Relaxed structures: NiCu3Al2

The amount of Si in NiCu3Al2 was varied, by putting it in place of one Al atom (site 3 of 4) in cells of 48 and 12 atoms. In each cell the atoms and the lattice relaxed.

NiCu3Al2 (P3m1), relaxed in optB86b-vdW (VASP):
{"group": "P3m1", "cell": {"a": 2.679, "c": 24.522}, "sites": [["Al", "1a", 0, 0, 0.4939], ["Al", "1a", 0, 0, 0.8426], ["Al", "1c", "2/3", "1/3", 0.2435], ["Al", "1c", "2/3", "1/3", 0.5908], ["Cu", "1a", 0, 0, 0.0001], ["Cu", "1a", 0, 0, 0.16], ["Cu", "1a", 0, 0, 0.327], ["Cu", "1a", 0, 0, 0.675], ["Cu", "1b", "1/3", "2/3", 0.41], ["Cu", "1b", "1/3", "2/3", 0.7581], ["Ni", "1b", "1/3", "2/3", 0.0796], ["Ni", "1c", "2/3", "1/3", 0.9194]]}

NiCu3Al2 (P3m1), relaxed in r2SCAN-L (VASP):
{"group": "P3m1", "cell": {"a": 2.67, "c": 24.528}, "sites": [["Al", "1a", 0, 0, 0.4948], ["Al", "1a", 0, 0, 0.8417], ["Al", "1c", "2/3", "1/3", 0.2444], ["Al", "1c", "2/3", "1/3", 0.5897], ["Cu", "1a", 0, 0, 0.1609], ["Cu", "1a", 0, 0, 0.3279], ["Cu", "1a", 0, 0, 0.6736], ["Cu", "1a", 0, 0, 0.9999], ["Cu", "1b", "1/3", "2/3", 0.4113], ["Cu", "1b", "1/3", "2/3", 0.7573], ["Ni", "1b", "1/3", "2/3", 0.0799], ["Ni", "1c", "2/3", "1/3", 0.9186]]}

NiCu3Al2 (P3m1), relaxed in r2SCAN+rVV10 (our DFT code):
{"group": "P3m1", "cell": {"a": 2.652, "c": 24.317}, "sites": [["Al", "1a", 0, 0, 0.4941], ["Al", "1a", 0, 0, 0.8422], ["Al", "1c", "2/3", "1/3", 0.2438], ["Al", "1c", "2/3", "1/3", 0.5905], ["Cu", "1a", 0, 0, 0.0002], ["Cu", "1a", 0, 0, 0.1602], ["Cu", "1a", 0, 0, 0.3275], ["Cu", "1a", 0, 0, 0.6744], ["Cu", "1b", "1/3", "2/3", 0.4104], ["Cu", "1b", "1/3", "2/3", 0.7574], ["Ni", "1b", "1/3", "2/3", 0.0797], ["Ni", "1c", "2/3", "1/3", 0.9195]]}

Si substituting for Al (site 3 of 4) in NiCu3Al2 (P3m1), 6.25% Si, spin-polarized, relaxed in r2SCAN (our DFT code):
{"group": "P3m1", "cell": {"a": 5.31, "c": 24.411}, "sites": [["Al", "1a", 0, 0, 0.2443], ["Al", "1c", "2/3", "1/3", 0.4942], ["Al", "1c", "2/3", "1/3", 0.8418], ["Al", "3d", 0.1666, 0.3333, 0.8419], ["Al", "3d", 0.1672, 0.3343, 0.4946], ["Al", "3d", 0.5, 0, 0.2442], ["Al", "3d", 0.5005, 0.001, 0.5902], ["Cu", "1b", "1/3", "2/3", 0.4108], ["Cu", "1b", "1/3", "2/3", 0.7569], ["Cu", "1c", "2/3", "1/3", 0.1608], ["Cu", "1c", "2/3", "1/3", 0.3276], ["Cu", "1c", "2/3", "1/3", 0.6744], ["Cu", "1c", "2/3", "1/3", 0.9998], ["Cu", "3d", 0.1659, 0.3318, 0.6737], ["Cu", "3d", 0.1666, 0.3331, 0.1608], ["Cu", "3d", 0.1667, 0.3335, 0.9999], ["Cu", "3d", 0.1668, 0.3336, 0.3278], ["Cu", "3d", 0.333, 0.1665, 0.7573], ["Cu", "3d", 0.3339, 0.1669, 0.4108], ["Ni", "1a", 0, 0, 0.919], ["Ni", "1b", "1/3", "2/3", 0.0799], ["Ni", "3d", 0.3335, 0.1667, 0.0798], ["Ni", "3d", 0.5, 0.0001, 0.9189], ["Si", "1a", 0, 0, 0.5909]]}

Si substituting for Al (site 3 of 4) in NiCu3Al2 (P3m1), 6.25% Si, spin-polarized, relaxed in PBEsol (our DFT code):
{"group": "P3m1", "cell": {"a": 5.3, "c": 24.37}, "sites": [["Al", "1a", 0, 0, 0.2437], ["Al", "1c", "2/3", "1/3", 0.4936], ["Al", "1c", "2/3", "1/3", 0.8423], ["Al", "3d", 0.1666, 0.3333, 0.8423], ["Al", "3d", 0.1671, 0.3341, 0.4939], ["Al", "3d", 0.5, 0, 0.2436], ["Al", "3d", 0.5005, 0.0009, 0.5907], ["Cu", "1b", "1/3", "2/3", 0.41], ["Cu", "1b", "1/3", "2/3", 0.7574], ["Cu", "1c", "2/3", "1/3", 0.0002], ["Cu", "1c", "2/3", "1/3", 0.1602], ["Cu", "1c", "2/3", "1/3", 0.3269], ["Cu", "1c", "2/3", "1/3", 0.6752], ["Cu", "3d", 0.1661, 0.3322, 0.6746], ["Cu", "3d", 0.1665, 0.3331, 0.1602], ["Cu", "3d", 0.1667, 0.3335, 0.0003], ["Cu", "3d", 0.1669, 0.3337, 0.3272], ["Cu", "3d", 0.3331, 0.1666, 0.7578], ["Cu", "3d", 0.3341, 0.1671, 0.4098], ["Ni", "1a", 0, 0, 0.9196], ["Ni", "1b", "1/3", "2/3", 0.0798], ["Ni", "3d", 0.3335, 0.1668, 0.0797], ["Ni", "3d", 0.5, 0, 0.9195], ["Si", "1a", 0, 0, 0.5922]]}

Si substituting for Al (site 3 of 4) in NiCu3Al2 (P3m1), 6.25% Si, spin-polarized, relaxed in r2SCAN+rVV10 (our DFT code):
{"group": "P3m1", "cell": {"a": 5.292, "c": 24.348}, "sites": [["Al", "1a", 0, 0, 0.2442], ["Al", "1c", "2/3", "1/3", 0.4941], ["Al", "1c", "2/3", "1/3", 0.8419], ["Al", "3d", 0.1666, 0.3333, 0.8419], ["Al", "3d", 0.1671, 0.3343, 0.4945], ["Al", "3d", 0.5, 0, 0.2441], ["Al", "3d", 0.5005, 0.001, 0.5903], ["Cu", "1b", "1/3", "2/3", 0.4106], ["Cu", "1b", "1/3", "2/3", 0.7569], ["Cu", "1c", "2/3", "1/3", 0.1606], ["Cu", "1c", "2/3", "1/3", 0.3276], ["Cu", "1c", "2/3", "1/3", 0.6746], ["Cu", "1c", "2/3", "1/3", 0.9999], ["Cu", "3d", 0.166, 0.3319, 0.6739], ["Cu", "3d", 0.1666, 0.3331, 0.1606], ["Cu", "3d", 0.1667, 0.3335, 0], ["Cu", "3d", 0.1668, 0.3336, 0.3277], ["Cu", "3d", 0.333, 0.1665, 0.7573], ["Cu", "3d", 0.3339, 0.1669, 0.4106], ["Ni", "1a", 0, 0, 0.9192], ["Ni", "1b", "1/3", "2/3", 0.0798], ["Ni", "3d", 0.3335, 0.1667, 0.0798], ["Ni", "3d", 0.5, 0.0001, 0.9192], ["Si", "1a", 0, 0, 0.591]]}

Si substituting for Al (site 3 of 4) in NiCu3Al2 (P3m1), 25% Si, spin-polarized, relaxed in r2SCAN (our DFT code):
12
Lattice="2.6545 0 0 -1.3273 2.2989 0 0 0 24.1875" pbc="T T T"
Ni 0 1.533 1.937
Cu 0 0 3.914
Al 1.327 0.766 5.951
Cu 0 0 7.986
Cu 0 1.533 10.007
Al 0 0 12.024
Si 1.327 0.766 14.25
Cu 0 0 16.218
Cu 0 1.533 18.25
Al 0 0 20.313
Ni 1.327 0.766 22.198
Cu 0 0 24.172

Si substituting for Al (site 3 of 4) in NiCu3Al2 (P3m1), 25% Si, spin-polarized, relaxed in PBEsol (our DFT code):
12
Lattice="2.6488 0 0 -1.3244 2.294 0 0 0 24.1566" pbc="T T T"
Ni 0 1.529 1.931
Cu 0 0 3.893
Al 1.324 0.765 5.926
Cu 0 0 7.958
Cu 0 1.529 9.968
Al 0 0 11.992
Si 1.324 0.765 14.249
Cu 0 0 16.221
Cu 0 1.529 18.243
Al 0 0 20.3
Ni 1.324 0.765 22.185
Cu 0 0 24.151

Si substituting for Al (site 3 of 4) in NiCu3Al2 (P3m1), 25% Si, spin-polarized, relaxed in optB86b-vdW (VASP):
12
Lattice="2.6734 0 0 -1.3367 2.3153 0 0 0 24.3402" pbc="T T T"
Ni 0 1.544 1.944
Cu 0 0 3.92
Al 1.337 0.772 5.969
Cu 0 0 8.017
Cu 0 1.544 10.045
Al 0 0 12.084
Si 1.337 0.772 14.347
Cu 0 0 16.352
Cu 0 1.544 18.392
Al 0 0 20.462
Ni 1.337 0.772 22.35
Cu 0 0 24.332

Si substituting for Al (site 3 of 4) in NiCu3Al2 (P3m1), 25% Si, spin-polarized, relaxed in r2SCAN+rVV10 (our DFT code):
12
Lattice="2.6448 0 0 -1.3224 2.2905 0 0 0 24.1331" pbc="T T T"
Ni 0 1.527 1.931
Cu 0 0 3.901
Al 1.322 0.763 5.934
Cu 0 0 7.966
Cu 0 1.527 9.978
Al 0 0 11.995
Si 1.322 0.763 14.221
Cu 0 0 16.189
Cu 0 1.527 18.21
Al 0 0 20.268
Ni 1.322 0.763 22.153
Cu 0 0 24.12

Si substituting for Al (site 3 of 4) in NiCu3Al2 (P3m1), 25% Si, spin-polarized, relaxed in HSE06 (our DFT code):
12
Lattice="2.6906 0 0 -1.3453 2.3302 0 0 0 24.4729" pbc="T T T"
Ni 0 1.553 1.938
Cu 0 0 4
Al 1.345 0.777 6.058
Cu 0 0 8.106
Cu 0 1.553 10.154
Al 0 0 12.178
Si 1.345 0.777 14.421
Cu 0 0 16.404
Cu 0 1.553 18.471
Al 0 0 20.556
Ni 1.345 0.777 22.392
Cu 0 0 24.394
